Relaxed structures: UPdSb2

One point defect at a time was put into UPdSb2: Pd-on-Sb antisite (4-fold site); Pd interstitial. The perfect cell has 32 atoms. In each cell the atoms and the lattice relaxed.

UPdSb2 (P4/nmm), spin-polarized, relaxed in PBEsol:
{"group": "P4/nmm", "origin": 2, "cell": {"a": 4.304, "c": 9.434}, "sites": [["Pd", "2a", 0.25, 0.75, 0], ["Sb", "2b", 0.25, 0.75, 0.5], ["Sb", "2c", 0.25, 0.25, 0.8193], ["U", "2c", 0.25, 0.25, 0.2467]]}

A neutral Pd-on-Sb antisite (4-fold site) in UPdSb2 (P4/nmm), 32-atom cell, spin-polarized, relaxed in PBEsol:
{"group": "I4mm", "cell": {"a": 6.1, "c": 37.168}, "sites": [["Pd", "2a", 0, 0, 0.9423], ["Pd", "8c", 0.227, 0.227, 0.9968], ["Pd", "8c", 0.2493, 0.2493, 0.2509], ["Sb", "2a", 0, 0, 0.2049], ["Sb", "2a", 0, 0, 0.4591], ["Sb", "2a", 0, 0, 0.7053], ["Sb", "4b", 0, 0.5, 0.0441], ["Sb", "4b", 0, 0.5, 0.2969], ["Sb", "8c", 0.2481, 0.2481, 0.8779], ["Sb", "8c", 0.2484, 0.2484, 0.6243], ["U", "2a", 0, 0, 0.0613], ["U", "2a", 0, 0, 0.3127], ["U", "2a", 0, 0, 0.5585], ["U", "2a", 0, 0, 0.8128], ["U", "4b", 0, 0.5, 0.1886], ["U", "4b", 0, 0.5, 0.4421]]}

A neutral Pd interstitial in UPdSb2 (P4/nmm), 32-atom cell, spin-polarized, relaxed in PBEsol:
{"group": "I4mm", "cell": {"a": 6.162, "c": 37.873}, "sites": [["Pd", "2a", 0, 0, 0.3468], ["Pd", "8c", 0.2328, 0.2328, 0.7481], ["Pd", "8c", 0.2469, 0.2469, 0.5015], ["Sb", "2a", 0, 0, 0.0452], ["Sb", "2a", 0, 0, 0.2804], ["Sb", "2a", 0, 0, 0.5467], ["Sb", "2a", 0, 0, 0.7974], ["Sb", "4b", 0, 0.5, 0.2038], ["Sb", "4b", 0, 0.5, 0.4574], ["Sb", "8c", 0.2362, 0.2362, 0.8788], ["Sb", "8c", 0.2489, 0.2489, 0.1245], ["U", "2a", 0, 0, 0.1876], ["U", "2a", 0, 0, 0.4396], ["U", "2a", 0, 0, 0.6866], ["U", "2a", 0, 0, 0.9437], ["U", "4b", 0, 0.5, 0.0616], ["U", "4b", 0, 0.5, 0.312]]}
